Tetragonal Ru5Au from first principles

This crystal was derived from Pt5Au (P4/mmm) by replacing Pt by Ru.

Method
We optimised the atoms and lattice with plane-wave r2SCAN in our DFT code, keeping the symmetry. For comparison we relaxed it with the hybrid HSE06 (our DFT code), PBEsol (our DFT code) and the machine-learned potential PET-OMat-S.

Computing times, on virtual CPUs of a shared AMD EPYC server
Method | k-points | One run
r2SCAN (our DFT code) | 12×12×3 | 40 s on 1 CPU
PBEsol (our DFT code) | 12×12×3 | 17 s on 1 CPU
revTPSS (VASP) | 12×12×3 | not given
MS0 (VASP) | 12×12×3 | not given
HSE06 (our DFT code) | 10×10×3 | 48 s on 4 CPUs
PET-OMat-S | n/a | under 1 s on 1 CPU
One run is the wall time to compute the 6-atom cell from scratch, at fixed geometry with those k-points, plus any analysis of its bands, orbitals and charges, which differs between methods.

HSE06 tends to make a metal's bands too wide and its moments too large, so a GGA is often nearer to measurement. The density of states is a broadened average over interpolated bands, and can be 20% or more from the value at the Fermi level itself.

Structure
The crystal is tetragonal (P4/mmm). Its primitive cell in fractional coordinates:
a, b, c = 2.705, 2.705, 11.649 Å; α, β, γ = 90°, 90°, 90°
Ru 0 0 0
Ru 0 0 0.3154
Ru 0 0 0.6846
Ru 0.5 0.5 0.1641
Ru 0.5 0.5 0.8359
Au 0.5 0.5 0.5

Stability
At 0 K, PBEsol finds no imaginary vibration at the zone centre. In r2SCAN it is unstable against its elements.

Properties
Property | r2SCAN | HSE06 | PBEsol | PET-OMat-S
Formation energy (eV/atom) | 0.212 | 0.259 | 0.200 | 0.202
Volume per atom (Å³) | 14.21 | 13.95 | 13.98 | 14.50
Bulk modulus (GPa) | 277 | 291 | 293 | 242
Density of states at E_F (states/eV per atom) | 1.07 | 0.85 | 1.09 | n/a
Shear modulus (GPa) | 138 | 151 | 149 | 119
Debye temperature from elasticity (K) | 435 | 454 | 451 | 406
Highest phonon at Γ (cm⁻¹) | n/a | n/a | 236 | 228

It has no band gap in r2SCAN, and the states at the Fermi level are mainly Ru d. It has none in HSE06 either.